Relaxed structures: AuSbTe2

One point defect at a time was put into AuSbTe2: Te-on-Sb antisite; Sb-on-Te antisite; Au interstitial. The perfect cell has 32 atoms. Its lattice was held, and the atoms relaxed.

AuSbTe2 (Cmmm), relaxed in r2SCAN (our DFT code):
{"group": "Cmmm", "cell": {"a": 5.961, "b": 8.49, "c": 4.281}, "sites": [["Au", "2a", 0, 0, 0], ["Sb", "2b", 0, 0.5, 0], ["Te", "4j", 0, 0.2354, 0.5]]}

AuSbTe2 (Cmmm), relaxed in rev-vdW-DF2 (CP2K):
{"group": "Cmmm", "cell": {"a": 6.061, "b": 8.583, "c": 4.308}, "sites": [["Au", "2a", 0, 0, 0], ["Sb", "2b", 0, 0.5, 0], ["Te", "4j", 0, 0.2319, 0.5]]}

A neutral Te-on-Sb antisite in AuSbTe2 (Cmmm), 32-atom cell, relaxed in r2SCAN (our DFT code):
{"group": "Fmmm", "cell": {"a": 11.923, "b": 16.98, "c": 17.125}, "sites": [["Au", "8c", 0, 0.25, 0.25], ["Au", "8d", 0.25, 0, 0.25], ["Au", "8g", 0.2488, 0, 0.5], ["Au", "8h", 0, 0.2494, 0.5], ["Sb", "4b", 0, 0, 0.5], ["Sb", "8e", 0.25, 0.25, 0], ["Sb", "8f", 0.25, 0.25, 0.25], ["Sb", "8i", 0, 0, 0.2496], ["Te", "4a", 0, 0, 0], ["Te", "16m", 0, 0.1296, 0.3759], ["Te", "16m", 0, 0.1394, 0.1302], ["Te", "32p", 0.2498, 0.1174, 0.1248]]}

A neutral Te-on-Sb antisite in AuSbTe2 (Cmmm), 32-atom cell, relaxed in PBEsol (our DFT code):
{"group": "Fmmm", "cell": {"a": 11.825, "b": 16.755, "c": 16.876}, "sites": [["Au", "8c", 0, 0.25, 0.25], ["Au", "8d", 0.25, 0, 0.25], ["Au", "8g", 0.2493, 0, 0.5], ["Au", "8h", 0, 0.2493, 0.5], ["Sb", "4b", 0, 0, 0.5], ["Sb", "8e", 0.25, 0.25, 0], ["Sb", "8f", 0.25, 0.25, 0.25], ["Sb", "8i", 0, 0, 0.2488], ["Te", "4a", 0, 0, 0], ["Te", "16m", 0, 0.133, 0.3752], ["Te", "16m", 0, 0.1397, 0.1283], ["Te", "32p", 0.2499, 0.1151, 0.1249]]}

A neutral Te-on-Sb antisite in AuSbTe2 (Cmmm), 32-atom cell, relaxed in rev-vdW-DF2 (CP2K):
{"group": "Fmmm", "cell": {"a": 12.122, "b": 17.165, "c": 17.231}, "sites": [["Au", "8c", 0, 0.25, 0.25], ["Au", "8d", 0.25, 0, 0.25], ["Au", "8g", 0.2489, 0, 0.5], ["Au", "8h", 0, 0.2493, 0.5], ["Sb", "4b", 0, 0, 0.5], ["Sb", "8e", 0.25, 0.25, 0], ["Sb", "8f", 0.25, 0.25, 0.25], ["Sb", "8i", 0, 0, 0.2494], ["Te", "4a", 0, 0, 0], ["Te", "16m", 0, 0.1326, 0.3754], ["Te", "16m", 0, 0.1386, 0.1283], ["Te", "32p", 0.25, 0.1157, 0.3751]]}

A neutral Sb-on-Te antisite in AuSbTe2 (Cmmm), 32-atom cell, relaxed in r2SCAN (our DFT code):
{"group": "Fmm2", "cell": {"a": 11.923, "b": 17.125, "c": 16.98}, "sites": [["Au", "8c", 0, 0.1244, 0.6259], ["Au", "8c", 0, 0.1249, 0.1252], ["Au", "16e", 0.2499, 0.1249, 0.8751], ["Sb", "4a", 0, 0, 0.7391], ["Sb", "8c", 0, 0.1219, 0.8722], ["Sb", "8c", 0, 0.1249, 0.3752], ["Sb", "16e", 0.2414, 0.1249, 0.6252], ["Te", "4a", 0, 0, 0.0085], ["Te", "4a", 0, 0, 0.2414], ["Te", "4a", 0, 0, 0.5046], ["Te", "8b", 0.25, 0.25, 0.2579], ["Te", "8b", 0.25, 0.25, 0.493], ["Te", "8c", 0, 0.2479, 0.2442], ["Te", "8c", 0, 0.2496, 0.5097], ["Te", "8d", 0.2477, 0, 0.7568], ["Te", "8d", 0.2498, 0, 0.4924]]}

A neutral Sb-on-Te antisite in AuSbTe2 (Cmmm), 32-atom cell, relaxed in PBEsol (our DFT code):
{"group": "Fmm2", "cell": {"a": 11.825, "b": 16.876, "c": 16.755}, "sites": [["Au", "8c", 0, 0.1249, 0.1252], ["Au", "8c", 0, 0.125, 0.6254], ["Au", "16e", 0.2499, 0.1249, 0.3752], ["Sb", "4a", 0, 0, 0.7369], ["Sb", "8c", 0, 0.1218, 0.8727], ["Sb", "8c", 0, 0.125, 0.3752], ["Sb", "16e", 0.2481, 0.1251, 0.6252], ["Te", "4a", 0, 0, 0.0102], ["Te", "4a", 0, 0, 0.2404], ["Te", "4a", 0, 0, 0.5091], ["Te", "8b", 0.25, 0.25, 0.2602], ["Te", "8b", 0.25, 0.25, 0.4904], ["Te", "8c", 0, 0.2495, 0.5108], ["Te", "8c", 0, 0.2496, 0.2413], ["Te", "8d", 0.2477, 0, 0.7594], ["Te", "8d", 0.2499, 0, 0.4903]]}

A neutral Sb-on-Te antisite in AuSbTe2 (Cmmm), 32-atom cell, relaxed in rev-vdW-DF2 (CP2K):
{"group": "Fmm2", "cell": {"a": 12.122, "b": 17.231, "c": 17.165}, "sites": [["Au", "8c", 0, 0.1247, 0.1254], ["Au", "8c", 0, 0.1248, 0.6254], ["Au", "16e", 0.2498, 0.1249, 0.3752], ["Sb", "4a", 0, 0, 0.7376], ["Sb", "8c", 0, 0.1224, 0.8727], ["Sb", "8c", 0, 0.1252, 0.3752], ["Sb", "16e", 0.2406, 0.1251, 0.6252], ["Te", "4a", 0, 0, 0.0103], ["Te", "4a", 0, 0, 0.2399], ["Te", "4a", 0, 0, 0.507], ["Te", "8b", 0.25, 0.25, 0.2595], ["Te", "8b", 0.25, 0.25, 0.4911], ["Te", "8c", 0, 0.2482, 0.2418], ["Te", "8c", 0, 0.2493, 0.0106], ["Te", "8d", 0.2479, 0, 0.7592], ["Te", "8d", 0.2499, 0, 0.4909]]}

A neutral Au interstitial in AuSbTe2 (Cmmm), 32-atom cell, relaxed in r2SCAN (our DFT code):
{"group": "C2/m", "cell": {"a": 11.923, "b": 17.125, "c": 10.374, "beta": 125.08}, "sites": [["Au", "2d", 0, 0.5, 0.5], ["Au", "4i", 0.2222, 0, 0.2425], ["Au", "4i", 0.2455, 0, 0.7443], ["Au", "8j", 0.2428, 0.2522, 0.2414], ["Sb", "4i", 0.0093, 0, 0.7489], ["Sb", "4i", 0.0135, 0.5, 0.2363], ["Sb", "8j", 0.0044, 0.2483, 0.7568], ["Te", "8j", 0.1268, 0.1258, 0.5091], ["Te", "8j", 0.1334, 0.1224, 0.0172], ["Te", "8j", 0.1338, 0.3739, 0.0147], ["Te", "8j", 0.1396, 0.3599, 0.5191]]}

A neutral Au interstitial in AuSbTe2 (Cmmm), 32-atom cell, relaxed in PBEsol (our DFT code):
{"group": "C2/m", "cell": {"a": 11.825, "b": 16.876, "c": 10.254, "beta": 125.21}, "sites": [["Au", "2d", 0, 0.5, 0.5], ["Au", "4i", 0.224, 0, 0.2446], ["Au", "4i", 0.2437, 0, 0.7439], ["Au", "8j", 0.2434, 0.2524, 0.241], ["Sb", "4i", 0.0082, 0, 0.7487], ["Sb", "4i", 0.0149, 0.5, 0.2377], ["Sb", "8j", 0.0048, 0.2487, 0.7578], ["Te", "8j", 0.1303, 0.1263, 0.5159], ["Te", "8j", 0.1361, 0.1227, 0.0229], ["Te", "8j", 0.1361, 0.3751, 0.0191], ["Te", "8j", 0.1415, 0.3602, 0.5218]]}

A neutral Au interstitial in AuSbTe2 (Cmmm), 32-atom cell, relaxed in rev-vdW-DF2 (CP2K):
{"group": "C2/m", "cell": {"a": 12.122, "b": 17.231, "c": 10.507, "beta": 125.23}, "sites": [["Au", "2d", 0, 0.5, 0.5], ["Au", "4i", 0.2267, 0, 0.2464], ["Au", "4i", 0.2443, 0, 0.7459], ["Au", "8j", 0.2437, 0.2525, 0.242], ["Sb", "4i", 0.0079, 0, 0.749], ["Sb", "4i", 0.015, 0.5, 0.2372], ["Sb", "8j", 0.0045, 0.2488, 0.7568], ["Te", "8j", 0.1298, 0.1256, 0.5156], ["Te", "8j", 0.1348, 0.1229, 0.0206], ["Te", "8j", 0.1353, 0.3746, 0.0171], ["Te", "8j", 0.1425, 0.3609, 0.5222]]}
